Relaxed structures: Fe2As

Films of Fe2As were cut with (001) or (100) faces. Each has the bulk's composition, and bare surfaces. The in-plane lattice was held at the bulk's, and all atoms relaxed.

Fe2As (P4/nmm), spin-polarized, relaxed in PBEsol (VASP):
{"group": "P4/nmm", "origin": 2, "cell": {"a": 3.571, "c": 5.778}, "sites": [["As", "2c", 0.25, 0.25, 0.2689], ["Fe", "2a", 0.25, 0.75, 0], ["Fe", "2c", 0.25, 0.25, 0.677]]}

The (001) surface of Fe2As (P4/nmm), 11.6 Å film, spin-polarized, relaxed in PBEsol (VASP):
12
Lattice="3.5706 0 0 0 3.5706 0 0 0 22.507" pbc="T T F"
As 1.785 0 6.671
Fe 0 1.785 6.71
Fe 0 0 8.353
Fe 1.785 1.785 8.353
As 0 1.785 9.955
Fe 1.785 0 10.237
Fe 0 1.785 12.27
As 1.785 0 12.552
Fe 0 0 14.154
Fe 1.785 1.785 14.154
Fe 1.785 0 15.797
As 0 1.785 15.836

The (100) surface of Fe2As (P4/nmm), 8.9 Å film, spin-polarized, relaxed in PBEsol (VASP):
15
Lattice="3.5706 0 0 0 5.7781 0 0 0 20.1427" pbc="T T F"
As 0 1.416 6.114
Fe 1.785 5.639 6.551
Fe 0 3.608 7.054
Fe 1.785 1.884 7.901
Fe 0 0.152 8.234
As 1.785 4.301 8.49
Fe 1.785 0.289 10.071
As 0 1.747 10.071
Fe 0 4.098 10.071
As 1.785 4.301 11.652
Fe 0 0.152 11.908
Fe 1.785 1.884 12.241
Fe 0 3.608 13.089
Fe 1.785 5.639 13.592
As 0 1.416 14.029
